Computed properties of Mo8C3P (P422)

This crystal was derived from Mo2B (I4/mcm) by replacing B by P, then replacing 75% of the P by C in an ordered pattern.

Method
r2SCAN: meta-GGA DFT (our DFT code), gave the structure
HSE06: hybrid DFT (our DFT code), relaxed for itself
PBEsol: plane-wave DFT (Quantum ESPRESSO), relaxed for itself

Computing times, on virtual CPUs of a shared Intel Xeon server
Method | k-points | One run
r2SCAN (our DFT code) | 6×6×6 | 1.7 min on 1 CPU
r2SCAN (VASP) | 6×6×6 | not given
PBEsol (Quantum ESPRESSO) | 6×6×6 | not given
mBEEF (VASP) | 6×6×6 | not given
r2SCAN+rVV10 (our DFT code) | 6×6×6 | 91 s on 1 CPU
HSE06 (our DFT code) | 6×6×6 | 2.4 min on 6 CPUs
One run is the wall time to compute the 12-atom cell from scratch, at fixed geometry with those k-points, plus any analysis of its bands, orbitals and charges, which differs between methods.

A machine-learned potential finds that this structure, once disturbed, distorts and gains at least 6 meV per atom. The formation energy's elemental references include diamond-cubic C and orthorhombic P. HSE06 tends to make a metal's bands too wide and its moments too large, so a GGA is often nearer to measurement. The density of states is a broadened average over interpolated bands, and can be 20% or more from the value at the Fermi level itself.

Structure
The crystal is tetragonal (P422). Its primitive cell in POSCAR format:
Mo8C3P
1.0
0 0 5.1199
-5.3824 0 0
0 -5.3824 0
C P Mo
3 1 8
Direct
0.25 0 0
0.75 0.5 0.5
0.25 0.5 0.5
0.75 0 0
0.0104 0.8161 0.3328
0.4896 0.3328 0.8161
0.4896 0.6672 0.1839
0.0104 0.1839 0.6672
0.0104 0.6672 0.8161
0.4896 0.1839 0.3328
0.4896 0.8161 0.6672
0.0104 0.3328 0.1839

Properties
Property | Method and value
Formation energy (eV/atom) | r2SCAN gives 0.110, HSE06 gives 0.128, PBEsol gives 0.043
Volume per atom (Å³) | r2SCAN gives 12.36, HSE06 gives 12.14, PBEsol gives 12.09
Density of states within 0.4 eV of E_F (states/eV per atom) | r2SCAN gives 0.64, HSE06 gives 0.52, PBEsol gives 0.67

It has no band gap in r2SCAN, and the states at the Fermi level are mainly Mo d. It has none in HSE06 either.

Stability
At 0 K, the machine-learned potential PET-OMat-S finds it unstable against strain. In r2SCAN it is unstable against its elements.